Orthorhombic Zn2SnSiN4 from first principles

The starting structure is a calculated one from the Alexandria database (agm004852456).

Method
Structure relaxed by HSE06 in our DFT code. Relaxed separately: r2SCAN (our DFT code) and the machine-learned potential MACE-MPA-0.

Computing times, on virtual CPUs of a shared AMD EPYC server
Method | k-points | One run
HSE06 (our DFT code) | 4×5×5 | 93 s on 4 CPUs
HSE06 (VASP) | 3×3×3 | not given
r2SCAN (our DFT code) | 4×5×5 | 68 s on 1 CPU
r2SCAN+D3(BJ)-ATM (our DFT code) | 4×5×5 | 46 s on 1 CPU
TASK (VASP) | 4×5×5 | not given
MACE-MPA-0 | n/a | under 1 s on 1 CPU
One run is the wall time to compute the 16-atom cell from scratch, at fixed geometry with those k-points, plus any analysis of its bands, orbitals and charges, which differs between methods. Semilocal runs correct the energies, forces and stresses of HSE06 (VASP) for a coarse k-mesh, and a single run's time leaves them out.

Structure
The crystal is orthorhombic (Pmn21). Its primitive cell in POSCAR format:
Zn2SnSiN4
1.0
6.3423 0 0
0 -5.6378 0
0 0 -5.2502
N Si Zn Sn
8 2 4 2
Direct
0 0.3779 0.8914
0.5 0.6221 0.3914
0 0.6748 0.3328
0.5 0.3252 0.8328
0.2254 0.821 0.8893
0.2746 0.179 0.3893
0.7746 0.821 0.8893
0.7254 0.179 0.3893
0 0.6724 0.0008
0.5 0.3276 0.5008
0.2486 0.1652 0.9992
0.2514 0.8348 0.4992
0.7514 0.1652 0.9992
0.7486 0.8348 0.4992
0 0.3481 0.4996
0.5 0.6519 0.9996

Zn has 4 N at 2.03 to 2.06 Å; Si has 4 N at 1.74 to 1.76 Å; Sn has 4 N at 2.04 to 2.07 Å.

Stability
At 0 K, PBEsol in our DFT code finds no imaginary vibration at the zone centre.

Properties
Band gap (eV): HSE06 gives 2.59, r2SCAN gives 1.60
Formation energy (eV/atom): HSE06 gives −0.406, r2SCAN gives −0.505, MACE-MPA-0 gives −0.415
Volume per atom (Å³): HSE06 gives 11.73, r2SCAN gives 11.73, MACE-MPA-0 gives 12.21
Bulk modulus (GPa): MACE-MPA-0 gives 157
Harmonic-mean electron mass (m_e): r2SCAN gives 0.217
Harmonic-mean hole mass (m_e): r2SCAN gives 1.18

In HSE06 the gap is direct; the valence edge is mainly N p; the conduction edge is mainly N s and Sn s.